Relaxed structures: Mg15Mn

One point defect at a time was put into Mg15Mn: Mg vacancy (site 2 of 5); Mg vacancy (site 3 of 5); Mg vacancy (site 5 of 5). The perfect cell has 48 atoms. Its lattice was held, and the atoms relaxed.

Mg15Mn (P-6m2), spin-polarized, relaxed in PBEsol:
{"group": "P-6m2", "cell": {"a": 6.299, "c": 10.088}, "sites": [["Mg", "1a", 0, 0, 0], ["Mg", "2i", "2/3", "1/3", 0.248], ["Mg", "3j", 0.0024, 0.5012, 0], ["Mg", "3k", 0.5008, 0.0017, 0.5], ["Mg", "6n", 0.163, 0.3261, 0.258], ["Mn", "1b", 0, 0, 0.5]]}

A neutral Mg vacancy (site 2 of 5) in Mg15Mn (P-6m2), 48-atom cell, spin-polarized, relaxed in PBEsol:
{"group": "P31m", "cell": {"a": 10.91, "c": 10.088}, "sites": [["Mg", "1a", 0, 0, 0.7528], ["Mg", "2b", "1/3", "2/3", 0.2478], ["Mg", "2b", "1/3", "2/3", 0.752], ["Mg", "3c", 0, 0.1633, 0.4975], ["Mg", "3c", 0, 0.1648, 0.0048], ["Mg", "3c", 0, 0.5029, 0.2578], ["Mg", "3c", 0, 0.5042, 0.7414], ["Mg", "3c", 0, 0.6666, 0.9999], ["Mg", "6d", 0.1607, 0.8305, 0.2582], ["Mg", "6d", 0.1635, 0.8309, 0.7419], ["Mg", "6d", 0.1652, 0.498, 0.9999], ["Mg", "6d", 0.1676, 0.5002, 0.4996], ["Mn", "3c", 0, 0.6673, 0.4992]]}

A neutral Mg vacancy (site 3 of 5) in Mg15Mn (P-6m2), 48-atom cell, spin-polarized, relaxed in PBEsol:
{"group": "Amm2", "cell": {"a": 10.088, "b": 18.896, "c": 10.91}, "sites": [["Mg", "2a", 0, 0, 0.3346], ["Mg", "2b", 0.5, 0, 0.8341], ["Mg", "4c", 0.242, 0, 0.9953], ["Mg", "4c", 0.2576, 0, 0.4966], ["Mg", "4d", 0, 0.0813, 0.5882], ["Mg", "4d", 0, 0.0838, 0.0841], ["Mg", "4d", 0, 0.1636, 0.835], ["Mg", "4d", 0, 0.1669, 0.3331], ["Mg", "4d", 0, 0.2499, 0.0849], ["Mg", "4e", 0.5, 0.0822, 0.0822], ["Mg", "4e", 0.5, 0.084, 0.5828], ["Mg", "4e", 0.5, 0.1667, 0.3338], ["Mg", "4e", 0.5, 0.2499, 0.5827], ["Mg", "8f", 0.2477, 0.1666, 0.5], ["Mg", "8f", 0.2571, 0.0845, 0.7515], ["Mg", "8f", 0.2575, 0.2481, 0.7518], ["Mg", "8f", 0.2577, 0.1665, 0.9962], ["Mg", "8f", 0.258, 0.0813, 0.2513], ["Mn", "2b", 0.5, 0, 0.3329], ["Mn", "4e", 0.5, 0.1673, 0.833]]}

A neutral Mg vacancy (site 5 of 5) in Mg15Mn (P-6m2), 48-atom cell, spin-polarized, relaxed in PBEsol:
47
Lattice="0 0 10.0884 0 10.9096 0 -9.448 -5.4548 0" pbc="T T T"
Mg -4.718 2.725 0.008
Mg -1.597 2.73 0.015
Mg -6.29 5.483 0.012
Mg -3.181 5.473 0.047
Mg -0.014 5.473 0.015
Mg -4.744 8.161 0.012
Mg -1.57 8.178 0.008
Mg -3.163 -1.823 2.491
Mg -6.301 3.651 2.491
Mg -0.038 3.658 2.509
Mg -7.902 -4.55 2.589
Mg -6.309 -1.791 2.589
Mg -7.858 0.896 2.6
Mg -4.765 0.894 2.597
Mg -1.556 0.902 2.6
Mg -3.224 3.76 2.639
Mg -1.719 6.367 2.639
Mg -0.007 9.135 2.597
Mg -7.868 -2.73 5.028
Mg -9.444 -0.006 5.048
Mn -6.291 -0.001 5.031
Mg -3.161 -0.029 5.039
Mg -1.568 2.727 5.048
Mg -7.854 2.752 5.039
Mn -9.443 5.448 5.031
Mg -6.192 5.455 4.966
Mg -4.671 8.09 4.966
Mg -4.724 2.717 5.055
Mn -3.081 5.415 5.139
Mg -1.566 8.188 5.055
Mg -6.277 -1.788 7.452
Mg -7.831 0.887 7.482
Mg -4.755 0.886 7.491
Mg -1.535 0.883 7.482
Mg -9.443 3.675 7.491
Mg -3.139 3.662 7.52
Mg -7.889 6.33 7.452
Mg -4.682 6.34 7.491
Mg -1.592 6.342 7.52
Mg -9.44 -1.823 7.584
Mg -6.294 3.646 7.577
Mg -3.155 9.083 7.577
Mg -7.867 -2.731 10.081
Mg -6.304 -0.003 10.081
Mg -3.153 0.014 10.081
Mg 0 0.006 10.081
Mg -7.888 2.724 10.081
